In3AlSe4 (I-42m)

In3AlSe4 was derived from In3GaTe4 (I-42m; itself made from InTe by substitution) by replacing Te by Se, then replacing Ga by Al.

How was it computed?
Structure relaxed by PBEsol in the program VASP. Also run on that structure: mBJ (VASP). Relaxed separately: the machine-learned potential PET-OMat-S.

Computing times, on virtual CPUs of a shared server
Method | k-points | One run
PBEsol (VASP) | 7×7×7 | 3.7 min on 2 CPUs
mBJ (VASP) | 7×7×7 | 4.6 min on 2 CPUs
PET-OMat-S | n/a | under 1 s on 1 CPU
One run is the wall time to compute the 8-atom cell from scratch, at fixed geometry with those k-points, plus any analysis of its bands, orbitals and charges, which differs between methods.

A machine-learned potential finds that this structure, once disturbed, distorts and gains at least 11 meV per atom. A review of the runs doubts the band gap from mBJ (VASP), as the k-points may have missed a band edge, or a crossing of bands.

Where are the atoms?
Tetragonal, I-42m (No. 121), with a = 7.948 Å, c = 6.489 Å
Al 2a (0, 0, 0)
In 4c (0, 1/2, 0), 2b (0, 0, 1/2)
Se 8i (0.171, 0.171, 0.228)

Al has 4 Se at 2.43 Å.

What is known of its stability?
At 0 K, PET-OMat-S finds it unstable, with imaginary vibration at the zone centre (down to 35i cm⁻¹).

What does the calculation predict?
Band gap (eV): PBEsol gives 0.00, mBJ gives 0.28
Formation energy (eV/atom): PBEsol gives −0.525, PET-OMat-S gives −0.569
Volume per atom (Å³): PBEsol gives 25.62, PET-OMat-S gives 27.88

It has no band gap in PBEsol.